Relaxed structures: LaTa3O9

One point defect at a time was put into LaTa3O9: O vacancy (site 4 of 6); Ta-on-La antisite; La interstitial. The perfect cell has 52 atoms. Its lattice was held, and the atoms relaxed.

A neutral O vacancy (site 4 of 6) in LaTa3O9 (Pnma), 52-atom cell, relaxed in r2SCAN:
51
Lattice="6.5885 0 0 0 7.6846 0 0 0 12.5279" pbc="T T T"
Ta 6.575 0.007 0.03
Ta 6.579 3.843 0.023
La 3.597 1.923 0.175
O 6.149 1.929 0.258
O 1.855 3.603 0.519
O 1.849 0.244 0.578
O 6.386 4.081 2.017
O 6.374 7.432 1.969
O 3.85 0.276 2.115
O 3.848 3.558 2.097
O 2.062 5.767 2.237
O 1.721 1.933 2.733
Ta 1.841 3.841 2.654
Ta 1.855 7.642 2.728
Ta 5.128 3.889 3.537
Ta 5.134 0.02 3.565
O 5.369 1.923 3.749
O 5.281 5.758 3.962
O 0.595 7.657 4.214
O 2.982 4.091 4.341
O 3.128 7.434 4.321
O 5.189 0.231 5.73
O 5.235 3.644 5.672
La 0.401 1.92 5.825
O 2.954 1.914 6.023
Ta 3.344 3.825 6.245
Ta 3.337 7.659 6.295
O 3.769 5.76 6.528
La 6.324 5.784 6.497
O 1.447 4.042 6.742
O 1.452 7.505 6.808
O 3.486 0.253 8.243
O 3.462 3.605 8.222
O 6.005 4.045 8.337
O 6.012 7.493 8.359
O 1.242 1.928 8.532
O 1.437 5.772 8.825
Ta 1.441 0.034 8.979
Ta 1.437 3.829 8.962
Ta 4.753 0.016 9.822
Ta 4.74 3.841 9.805
O 4.575 5.771 9.986
O 4.592 1.927 10.232
O 2.687 3.912 10.458
O 2.698 7.63 10.474
O 0.176 0.237 10.583
O 0.153 3.628 10.568
O 4.706 4.069 11.972
O 4.713 7.463 11.997
La 2.943 5.764 12.163
O 0.411 5.766 12.31

A neutral O vacancy (site 4 of 6) in LaTa3O9 (Pnma), 52-atom cell, relaxed in PBEsol:
51
Lattice="6.5435 0 0 0 7.6782 0 0 0 12.5001" pbc="T T T"
Ta 6.534 0.008 0.027
Ta 6.537 3.844 0.042
La 3.592 1.921 0.189
O 6.111 1.928 0.264
O 1.871 3.608 0.51
O 1.857 0.247 0.563
O 6.339 4.077 2.03
O 6.343 7.419 1.967
O 3.841 0.315 2.117
O 3.837 3.532 2.093
O 2.074 5.766 2.206
Ta 1.857 3.84 2.622
O 1.704 1.938 2.709
Ta 1.863 7.641 2.704
Ta 5.123 0.021 3.575
Ta 5.089 3.885 3.553
O 5.352 1.93 3.765
O 5.281 5.754 3.978
O 0.61 7.672 4.203
O 2.979 4.095 4.319
O 3.122 7.41 4.304
O 5.171 0.23 5.73
O 5.216 3.635 5.68
La 0.41 1.913 5.808
O 2.929 1.908 5.994
Ta 3.321 3.82 6.239
Ta 3.313 7.651 6.276
O 3.744 5.751 6.518
La 6.27 5.773 6.503
O 1.419 4.032 6.705
O 1.424 7.5 6.776
O 3.45 0.264 8.224
O 3.424 3.585 8.207
O 5.947 4.062 8.32
O 5.953 7.466 8.34
O 1.206 1.924 8.486
O 1.42 5.764 8.767
Ta 1.413 0.03 8.94
Ta 1.403 3.823 8.932
Ta 4.701 0.016 9.813
Ta 4.692 3.837 9.804
O 4.537 5.766 9.987
O 4.528 1.923 10.235
O 2.651 3.933 10.433
O 2.663 7.596 10.446
O 0.136 3.613 10.544
O 0.162 0.247 10.553
O 4.661 4.065 11.953
O 4.666 7.458 11.984
La 2.913 5.758 12.113
O 0.412 5.762 12.28

A neutral Ta-on-La antisite in LaTa3O9 (Pnma), 52-atom cell, spin-polarized, relaxed in r2SCAN:
52
Lattice="6.5885 0 0 0 7.6846 0 0 0 12.5279" pbc="T T T"
O 6.246 1.921 0.234
La 3.73 1.921 0.531
O 1.886 0.216 0.589
O 1.886 3.626 0.589
O 6.42 4.011 2.017
O 6.42 7.516 2.017
O 3.853 4.021 2.07
O 3.853 7.506 2.07
O 1.827 5.763 2.505
O 2.216 1.921 2.556
Ta 1.852 3.843 2.716
Ta 1.852 7.683 2.716
O 4.957 1.921 3.353
Ta 5.119 3.847 3.552
Ta 5.119 7.68 3.552
O 5.484 5.763 4.078
O 0.578 0.536 4.213
O 0.578 3.306 4.213
O 3.084 4.097 4.326
O 3.084 7.43 4.326
O 5.164 0.413 5.699
Ta 0.722 1.921 5.725
O 5.164 3.429 5.699
O 2.75 1.921 5.933
Ta 3.364 0.006 6.26
Ta 3.364 3.837 6.26
O 3.72 5.763 6.482
La 6.326 5.763 6.592
O 1.338 0.055 6.677
O 1.338 3.788 6.677
O 3.43 0.228 8.21
O 3.43 3.615 8.21
O 5.961 4.091 8.369
O 5.961 7.436 8.369
O 1.424 5.763 8.538
O 1.27 1.921 8.653
Ta 1.399 0.018 8.969
Ta 1.399 3.825 8.969
Ta 4.692 0.007 9.834
Ta 4.692 3.836 9.834
O 4.637 5.763 10.089
O 4.535 1.921 10.208
O 2.657 4.062 10.432
O 2.657 7.464 10.432
O 0.158 0.199 10.568
O 0.158 3.643 10.568
O 4.716 3.995 12.026
O 4.716 7.532 12.026
O 0.432 5.763 12.348
La 3.043 5.763 12.323
Ta 0.028 3.844 12.525
Ta 0.028 7.683 12.525

A neutral Ta-on-La antisite in LaTa3O9 (Pnma), 52-atom cell, spin-polarized, relaxed in PBEsol:
52
Lattice="6.5435 0 0 0 7.6782 0 0 0 12.5001" pbc="T T T"
O 6.232 1.92 0.233
O 1.903 0.225 0.589
La 3.761 1.92 0.616
O 1.903 3.615 0.589
O 6.387 4.011 2.006
O 6.387 7.506 2.006
O 3.841 4.037 2.066
O 3.841 7.481 2.066
O 1.817 5.759 2.523
O 2.226 1.92 2.564
Ta 1.85 0 2.703
Ta 1.85 3.839 2.703
O 4.916 1.92 3.3
Ta 5.106 3.84 3.556
Ta 5.106 7.677 3.556
O 5.464 5.759 4.09
O 0.574 0.556 4.204
O 0.574 3.283 4.204
O 3.084 4.084 4.316
O 3.084 7.433 4.316
O 5.155 0.47 5.709
O 5.155 3.369 5.709
Ta 0.637 1.92 5.758
O 2.691 1.92 5.927
Ta 3.336 0.019 6.243
Ta 3.336 3.82 6.243
O 3.7 5.759 6.462
O 1.313 0.033 6.647
O 1.313 3.806 6.647
La 6.264 5.759 6.584
O 3.388 0.248 8.198
O 3.388 3.591 8.198
O 5.895 4.115 8.346
O 5.895 7.402 8.346
O 1.181 1.92 8.521
O 1.407 5.759 8.501
Ta 1.37 0.016 8.92
Ta 1.37 3.823 8.92
Ta 4.637 0.007 9.828
Ta 4.637 3.832 9.828
O 4.61 5.759 10.113
O 4.494 1.92 10.194
O 2.623 4.075 10.401
O 2.623 7.442 10.401
O 0.151 0.219 10.528
O 0.151 3.62 10.528
O 4.681 3.98 12.014
O 4.681 7.537 12.014
O 0.462 5.759 12.304
La 3.037 5.759 12.296
Ta 0.05 0 12.483
Ta 0.05 3.84 12.483

A neutral La interstitial in LaTa3O9 (Pnma), 52-atom cell, relaxed in r2SCAN:
53
Lattice="6.5885 0 0 0 7.6846 0 0 0 12.5279" pbc="T T T"
O 6.221 1.921 0.157
O 1.938 0.273 0.487
La 3.794 1.921 0.472
O 1.938 3.569 0.487
O 6.423 3.968 1.924
O 6.423 7.559 1.924
O 3.872 4.015 1.999
O 3.872 7.512 1.999
O 1.806 5.763 2.47
Ta 1.87 0.053 2.581
O 2.201 1.921 2.569
Ta 1.87 3.789 2.581
O 4.957 1.921 3.434
Ta 5.141 0 3.527
Ta 5.141 3.843 3.527
O 5.445 5.763 3.932
O 0.524 0.295 4.142
O 0.524 3.547 4.142
O 3.046 4.035 4.274
O 3.046 7.492 4.274
La 1.22 5.763 4.841
O 5.132 0.2 5.698
O 5.132 3.642 5.698
O 2.741 1.921 6.087
Ta 3.286 0.067 6.253
La 0.223 1.921 6.264
Ta 3.286 3.775 6.253
O 3.489 5.763 6.349
O 1.367 4.125 6.814
O 1.367 7.402 6.814
La 5.766 5.763 7.368
O 3.545 0.129 8.203
O 3.545 3.714 8.203
O 6.04 0.224 8.349
O 6.04 3.618 8.349
O 1.515 1.921 8.65
O 1.161 5.763 8.872
Ta 1.516 0.005 9
Ta 1.516 3.838 9
O 4.942 5.763 9.632
Ta 4.758 0.055 9.878
Ta 4.758 3.788 9.878
O 4.465 1.921 10.305
O 2.789 4.158 10.434
O 2.789 7.369 10.434
O 0.251 0.226 10.556
O 0.251 3.616 10.556
O 4.787 4.111 11.946
O 4.787 7.416 11.946
O 0.52 5.763 12.337
Ta 0.081 3.847 12.487
La 3.066 5.763 12.47
Ta 0.081 7.68 12.487

A neutral La interstitial in LaTa3O9 (Pnma), 52-atom cell, relaxed in PBEsol:
53
Lattice="6.5435 0 0 0 7.6782 0 0 0 12.5001" pbc="T T T"
O 6.193 1.92 0.151
O 1.948 0.279 0.477
La 3.796 1.92 0.517
O 1.948 3.56 0.477
O 6.381 3.96 1.922
O 6.381 7.557 1.922
O 3.851 4.027 1.991
O 3.851 7.491 1.991
O 1.784 5.759 2.465
Ta 1.865 0.05 2.567
O 2.198 1.92 2.555
Ta 1.865 3.789 2.567
O 4.915 1.92 3.406
Ta 5.112 0 3.531
Ta 5.112 3.839 3.531
O 5.418 5.759 3.935
O 0.53 0.295 4.137
O 0.53 3.544 4.137
O 3.028 4.031 4.26
O 3.028 7.486 4.26
La 1.215 5.759 4.828
O 5.105 0.211 5.69
O 5.105 3.628 5.69
O 2.701 1.92 6.078
Ta 3.257 0.066 6.238
Ta 3.257 3.773 6.238
La 0.222 1.92 6.272
O 3.462 5.759 6.329
O 1.339 4.13 6.791
O 1.339 7.387 6.791
La 5.719 5.759 7.36
O 3.517 0.129 8.187
O 3.517 3.711 8.187
O 5.993 0.226 8.322
O 5.993 3.613 8.322
O 1.499 1.92 8.618
O 1.137 5.759 8.842
Ta 1.496 0.002 8.965
Ta 1.496 3.837 8.965
O 4.918 5.759 9.611
Ta 4.716 0.052 9.868
Ta 4.716 3.787 9.868
O 4.419 1.92 10.295
O 2.762 4.183 10.41
O 2.762 7.335 10.41
O 0.24 0.226 10.524
O 0.24 3.613 10.524
O 4.746 4.107 11.932
O 4.746 7.41 11.932
O 0.532 5.759 12.311
La 3.043 5.759 12.445
Ta 0.09 3.843 12.459
Ta 0.09 7.674 12.459
